CaMgPt2 (P4/mmm)

CaMgPt2 was derived from CaMgAu2 (P4/mmm) by replacing Au by Pt.

Structure relaxed by r2SCAN in the program VASP. Also run on that structure: the hybrid HSE06 (VASP). Relaxed separately: PBEsol (VASP).

Computing times, on virtual CPUs of a shared Intel Xeon server
Method | k-points | One run
r2SCAN (VASP) | 10×10×5 | not given
PBEsol (VASP) | 10×10×5 | not given
MS2 (GPAW) | 10×10×5 | 2.9 min on 2 CPUs
mBEEF (VASP) | 10×10×5 | not given
HSE06 (VASP) | 10×10×6 | not given
M06-SX (VASP) | 10×10×6 | not given
RPA@r2SCAN (VASP) | n/a | not given
One run is the wall time to compute the 4-atom cell from scratch, at fixed geometry with those k-points, plus any analysis of its bands, orbitals and charges, which differs between methods. HSE06 (VASP) takes its exact exchange from every second k-point along each axis. M06-SX (VASP) takes its exact exchange from every second k-point along each axis. The RPA's time for a cell covers about twenty starts of its program, on the primitive cell and several k-meshes, which count as one run.

r2SCAN: This metal's shear constants change too much with the k-mesh or smearing to give. HSE06 tends to make a metal's bands too wide and its moments too large, so a GGA is often nearer to measurement. The density of states is a broadened average over interpolated bands, and can be 20% or more from the value at the Fermi level itself.

The crystal is tetragonal, P4/mmm (No. 123), with a = 3.144 Å, c = 7.220 Å. Its sites are Mg 1b (0, 0, 1/2); Ca 1a (0, 0, 0); Pt 2h (1/2, 1/2, 0.281).

At 0 K, PBEsol finds no imaginary vibration at the zone centre, though the machine-learned potential PET-OMAD-S finds it unstable, with imaginary vibration in a supercell of 64 atoms (down to 27i cm⁻¹). The RPA's numerical error is about 5 meV per atom in a crystal with a clear gap and 15 in one without, or at times three times that, so it doesn't resolve smaller differences. In RPA@r2SCAN (VASP), at the r2SCAN geometry, this crystal's formation energy from the elements is −0.789 eV/atom.

Property | r2SCAN | HSE06 | PBEsol
Formation energy (eV/atom) | −0.855 | n/a | −0.749
Volume per atom (Å³) | 17.85 | n/a | 17.48
Bulk modulus (GPa) | 103 | n/a | 106
Density of states at E_F (states/eV per atom) | 0.33 | 0.26 | 0.34
Shear modulus (GPa) | n/a | n/a | 34
Highest phonon at Γ (cm⁻¹) | n/a | n/a | 296

It has no band gap in r2SCAN, and the states at the Fermi level are mainly Pt d and Pt p. It has none in HSE06 or M06-SX either. With 13×13×7 k-points in place of 10×10×5, r2SCAN gives a density of states at E_F of 0.26 states/eV per atom.